Relaxed structures: Hf

The crystal structure of Hf was changed from R-3m to hcp or fcc. The composition was held, and the atoms and the lattice relaxed within each structure's symmetry.

Hf (R-3m), relaxed in BEEF-vdW (VASP):
{"group": "R-3m", "cell": {"a": 3.193, "c": 22.986}, "sites": [["Hf", "3a", 0, 0, 0], ["Hf", "6c", 0, 0, 0.2226]]}

Hf (P63/mmc), relaxed in r2SCAN (VASP):
{"group": "P6_3/mmc", "cell": {"a": 3.194, "c": 5.027}, "sites": [["Hf", "2c", "1/3", "2/3", 0.25]]}

Hf (P63/mmc), relaxed in BEEF-vdW (VASP):
{"group": "P6_3/mmc", "cell": {"a": 3.202, "c": 5.059}, "sites": [["Hf", "2c", "1/3", "2/3", 0.25]]}

Hf (Fm-3m), relaxed in r2SCAN (VASP):
{"group": "Fm-3m", "cell": {"a": 4.468}, "sites": [["Hf", "4a", 0, 0, 0]]}

Hf (Fm-3m), relaxed in BEEF-vdW (VASP):
{"group": "Fm-3m", "cell": {"a": 4.482}, "sites": [["Hf", "4a", 0, 0, 0]]}
